Relaxed structures: Sn6C5Ge

In Sn6C5Ge, one Sn atom in 18 (site 2 of 6) was replaced by Al, P or Ga. All runs used one cell of 36 atoms, in which the atoms and the lattice relaxed.

Sn6C5Ge (P3m1), relaxed in r2SCAN:
{"group": "P3m1", "cell": {"a": 3.652, "c": 18.47}, "sites": [["C", "1a", 0, 0, 0.5197], ["C", "1a", 0, 0, 0.9903], ["C", "1b", "1/3", "2/3", 0.1469], ["C", "1b", "1/3", "2/3", 0.6767], ["C", "1c", "2/3", "1/3", 0.8335], ["Ge", "1c", "2/3", "1/3", 0.3395], ["Sn", "1a", 0, 0, 0.1088], ["Sn", "1a", 0, 0, 0.6393], ["Sn", "1b", "1/3", "2/3", 0.2653], ["Sn", "1b", "1/3", "2/3", 0.7957], ["Sn", "1c", "2/3", "1/3", 0.4822], ["Sn", "1c", "2/3", "1/3", 0.9521]]}

Sn6C5Ge (P3m1), relaxed in PBEsol:
{"group": "P3m1", "cell": {"a": 3.625, "c": 18.523}, "sites": [["C", "1a", 0, 0, 0.0103], ["C", "1a", 0, 0, 0.4788], ["C", "1b", "1/3", "2/3", 0.3225], ["C", "1b", "1/3", "2/3", 0.8545], ["C", "1c", "2/3", "1/3", 0.1665], ["Ge", "1c", "2/3", "1/3", 0.6592], ["Sn", "1a", 0, 0, 0.3599], ["Sn", "1a", 0, 0, 0.8925], ["Sn", "1b", "1/3", "2/3", 0.2042], ["Sn", "1b", "1/3", "2/3", 0.7368], ["Sn", "1c", "2/3", "1/3", 0.0485], ["Sn", "1c", "2/3", "1/3", 0.5163]]}

Al substituting for Sn (site 2 of 6) in Sn6C5Ge (P3m1), 1 in 18, relaxed in r2SCAN:
{"group": "P31m", "cell": {"a": 6.294, "c": 18.335}, "sites": [["Al", "1a", 0, 0, 0.7442], ["C", "1a", 0, 0, 0.3242], ["C", "1a", 0, 0, 0.85], ["C", "2b", "1/3", "2/3", 0.3239], ["C", "2b", "1/3", "2/3", 0.8498], ["C", "3c", 0, 0.3335, 0.4821], ["C", "3c", 0, 0.3335, 0.0078], ["C", "3c", 0, 0.6667, 0.1659], ["Ge", "3c", 0, 0.7053, 0.6638], ["Sn", "1a", 0, 0, 0.2043], ["Sn", "2b", "1/3", "2/3", 0.2042], ["Sn", "2b", "1/3", "2/3", 0.7298], ["Sn", "3c", 0, 0.3333, 0.8881], ["Sn", "3c", 0, 0.3337, 0.3622], ["Sn", "3c", 0, 0.6667, 0.5212], ["Sn", "3c", 0, 0.6668, 0.0463]]}

Al substituting for Sn (site 2 of 6) in Sn6C5Ge (P3m1), 1 in 18, relaxed in PBEsol:
{"group": "P31m", "cell": {"a": 6.254, "c": 18.383}, "sites": [["Al", "1a", 0, 0, 0.2522], ["C", "1a", 0, 0, 0.1473], ["C", "1a", 0, 0, 0.6766], ["C", "2b", "1/3", "2/3", 0.1494], ["C", "2b", "1/3", "2/3", 0.6768], ["C", "3c", 0, 0.3332, 0.8341], ["C", "3c", 0, 0.6662, 0.9915], ["C", "3c", 0, 0.6671, 0.5192], ["Ge", "3c", 0, 0.2872, 0.3379], ["Sn", "1a", 0, 0, 0.7958], ["Sn", "2b", "1/3", "2/3", 0.2691], ["Sn", "2b", "1/3", "2/3", 0.7959], ["Sn", "3c", 0, 0.3331, 0.9531], ["Sn", "3c", 0, 0.334, 0.4804], ["Sn", "3c", 0, 0.6654, 0.1105], ["Sn", "3c", 0, 0.6665, 0.6386]]}

P substituting for Sn (site 2 of 6) in Sn6C5Ge (P3m1), 1 in 18, relaxed in r2SCAN:
{"group": "P31m", "cell": {"a": 6.254, "c": 18.521}, "sites": [["C", "1a", 0, 0, 0.3222], ["C", "1a", 0, 0, 0.8577], ["C", "2b", "1/3", "2/3", 0.3218], ["C", "2b", "1/3", "2/3", 0.8476], ["C", "3c", 0, 0.3332, 0.4792], ["C", "3c", 0, 0.3353, 0.0081], ["C", "3c", 0, 0.6673, 0.165], ["Ge", "3c", 0, 0.7369, 0.665], ["P", "1a", 0, 0, 0.7613], ["Sn", "1a", 0, 0, 0.2044], ["Sn", "2b", "1/3", "2/3", 0.2039], ["Sn", "2b", "1/3", "2/3", 0.7264], ["Sn", "3c", 0, 0.3338, 0.361], ["Sn", "3c", 0, 0.3409, 0.8901], ["Sn", "3c", 0, 0.6664, 0.5195], ["Sn", "3c", 0, 0.6676, 0.0471]]}

Ga substituting for Sn (site 2 of 6) in Sn6C5Ge (P3m1), 1 in 18, relaxed in r2SCAN:
{"group": "P31m", "cell": {"a": 6.301, "c": 18.311}, "sites": [["C", "1a", 0, 0, 0.1505], ["C", "1a", 0, 0, 0.6757], ["C", "2b", "1/3", "2/3", 0.1504], ["C", "2b", "1/3", "2/3", 0.676], ["C", "3c", 0, 0.3333, 0.8341], ["C", "3c", 0, 0.6662, 0.5176], ["C", "3c", 0, 0.6666, 0.9924], ["Ga", "1a", 0, 0, 0.258], ["Ge", "3c", 0, 0.299, 0.3355], ["Sn", "1a", 0, 0, 0.7957], ["Sn", "2b", "1/3", "2/3", 0.27], ["Sn", "2b", "1/3", "2/3", 0.7958], ["Sn", "3c", 0, 0.3328, 0.4785], ["Sn", "3c", 0, 0.3333, 0.9539], ["Sn", "3c", 0, 0.6662, 0.6377], ["Sn", "3c", 0, 0.667, 0.1122]]}

Ga substituting for Sn (site 2 of 6) in Sn6C5Ge (P3m1), 1 in 18, relaxed in PBEsol:
{"group": "P31m", "cell": {"a": 6.267, "c": 18.336}, "sites": [["C", "1a", 0, 0, 0.1484], ["C", "1a", 0, 0, 0.6762], ["C", "2b", "1/3", "2/3", 0.1498], ["C", "2b", "1/3", "2/3", 0.6765], ["C", "3c", 0, 0.3332, 0.8341], ["C", "3c", 0, 0.6664, 0.9919], ["C", "3c", 0, 0.6665, 0.5186], ["Ga", "1a", 0, 0, 0.2547], ["Ge", "3c", 0, 0.2936, 0.3368], ["Sn", "1a", 0, 0, 0.7958], ["Sn", "2b", "1/3", "2/3", 0.2691], ["Sn", "2b", "1/3", "2/3", 0.7959], ["Sn", "3c", 0, 0.333, 0.4799], ["Sn", "3c", 0, 0.3332, 0.9533], ["Sn", "3c", 0, 0.6659, 0.1111], ["Sn", "3c", 0, 0.6663, 0.6384]]}
